Crystal record: Cu5GaAl4 (P4/mmm)

This crystal was modelled from Co5GaAl4 (P4/mmm) by replacing Co by Cu.

r2SCAN: meta-GGA DFT (our DFT code), gave the structure
PBEsol: plane-wave DFT (our DFT code), relaxed for itself
PET-OMat-S: machine-learned potential, relaxed for itself

Computing times, on virtual CPUs of a shared AMD EPYC server
Method | k-points | One run
r2SCAN (our DFT code) | 11×11×2 | 49 s on 1 CPU
PBEsol (our DFT code) | 11×11×2 | 31 s on 1 CPU
LAK (VASP) | 11×11×2 | not given
PET-OMat-S | n/a | under 1 s on 1 CPU
One run is the wall time to compute the 10-atom cell from scratch, at fixed geometry with those k-points, plus any analysis of its bands, orbitals and charges, which differs between methods.

A machine-learned potential finds that this structure, once disturbed, distorts and gains at least 20 meV per atom. r2SCAN: This metal's shear constants change too much with the k-mesh or smearing to give. The density of states is a broadened average over interpolated bands, and can be 20% or more from the value at the Fermi level itself. A review of the runs doubts the bulk modulus from r2SCAN (our DFT code), as the k-mesh, or the interpolation on it, may be too coarse.

data_Cu5GaAl4
_symmetry_space_group_name_H-M 'P4/mmm'
_symmetry_Int_Tables_number 123
_cell_length_a 3.092
_cell_length_b 3.092
_cell_length_c 13.708
_cell_angle_alpha 90
_cell_angle_beta 90
_cell_angle_gamma 90
loop_
_atom_site_label
_atom_site_fract_x
_atom_site_fract_y
_atom_site_fract_z
Al1 0.5 0.5 0.1
Al2 0.5 0.5 0.3006
Cu1 0 0 0
Cu2 0 0 0.2008
Cu3 0 0 0.3986
Ga1 0.5 0.5 0.5

Property | r2SCAN | PBEsol | PET-OMat-S
Formation energy (eV/atom) | −0.128 | −0.133 | −0.125
Volume per atom (Å³) | 13.10 | 13.10 | 13.44
Bulk modulus (GPa) | 88 | 124 | n/a
Density of states at E_F (states/eV per atom) | 0.22 | 0.23 | n/a
Highest phonon at Γ (cm⁻¹) | n/a | 372 | 354

It has no band gap in r2SCAN. With 15×15×3 k-points in place of 11×11×2, r2SCAN gives a density of states at E_F of 0.26 states/eV per atom.

At 0 K, PET-OMat-S finds it unstable against strain.